Computed properties of Cd4BeZnSe2Te4 (P3m1)

Cd4BeZnSe2Te4 was built from Cd2ZnSeTe2 (P3m1; itself made from CdTe by substitution) by replacing 50% of the Zn by Mg in an ordered pattern, then replacing Mg by Be.

We optimised the atoms and lattice with plane-wave PBEsol in GPAW, keeping the symmetry. We then ran the hybrid HSE06@PBE (GPAW) on the result. For comparison we relaxed it with the machine-learned potential PET-OMAD-S.

Computing times, on virtual CPUs of a shared server
Method | k-points | One run
PBEsol (GPAW) | 7×7×1 | 2.1 min on 2 CPUs
GLLB-SC (GPAW) | 7×7×1 | 71 s on 2 CPUs
HSE06@PBE (GPAW) | 4×4×1 | 78 s on 4 CPUs
PET-OMAD-S | n/a | under 1 s on 1 CPU
One run is the wall time to compute the 12-atom cell from scratch, at fixed geometry with those k-points, plus any analysis of its bands, orbitals and charges, which differs between methods.

A machine-learned potential finds that this structure, once disturbed, distorts and gains at least 42 meV per atom. Spin-orbit coupling is left out of the properties listed below, though the crystal holds Te.

Band gap (eV): PBEsol gives 0.29, HSE06@PBE gives 1.09
Formation energy (eV/atom): PBEsol gives −0.383, PET-OMAD-S gives −0.382
Volume per atom (Å³): PBEsol gives 28.96, PET-OMAD-S gives 29.18
Bulk modulus (GPa): PET-OMAD-S gives 46

The PBEsol gap is so narrow that the bands may be crossed or inverted.

At 0 K, PET-OMAD-S finds it unstable, with imaginary vibration in a supercell of 48 atoms (down to 106i cm⁻¹).

Trigonal, P3m1 (No. 156), with a = 4.330 Å, c = 21.402 Å
Be 1a (0, 0, 0.9930)
Zn 1b (1/3, 2/3, 0.6803)
Se 1a (0, 0, 0.8908), 1b (1/3, 2/3, 0.0180)
Cd 1c (2/3, 1/3, 0.8505), 1a (0, 0, 0.5053), 1c (2/3, 1/3, 0.3228), 1b (1/3, 2/3, 0.1403)
Te 1c (2/3, 1/3, 0.7202), 1b (1/3, 2/3, 0.5586), 1a (0, 0, 0.3763), 1c (2/3, 1/3, 0.1939)